Relaxed structures: Hg

In pure Hg, every Hg atom was replaced by Ti, Zn or Cd. Each began in the structure of Hg, and the atoms and the lattice relaxed within its symmetry.

Hg (P6/mmm), unstable to distortion according to a learned potential, relaxed in PBEsol (VASP) (doubtful):
{"group": "P6/mmm", "cell": {"a": 5.262, "c": 3.065}, "sites": [["Hg", "1a", 0, 0, 0], ["Hg", "2d", "1/3", "2/3", 0.5]]}

Zn (P6/mmm), unstable to distortion according to a learned potential, relaxed in PBEsol (VASP):
{"group": "P6/mmm", "cell": {"a": 4.321, "c": 2.707}, "sites": [["Zn", "1a", 0, 0, 0], ["Zn", "2d", "1/3", "2/3", 0.5]]}

Cd (P6/mmm), unstable to distortion according to a learned potential, relaxed in PBEsol (VASP) (doubtful):
{"group": "P6/mmm", "cell": {"a": 4.999, "c": 2.989}, "sites": [["Cd", "1a", 0, 0, 0], ["Cd", "2d", "1/3", "2/3", 0.5]]}
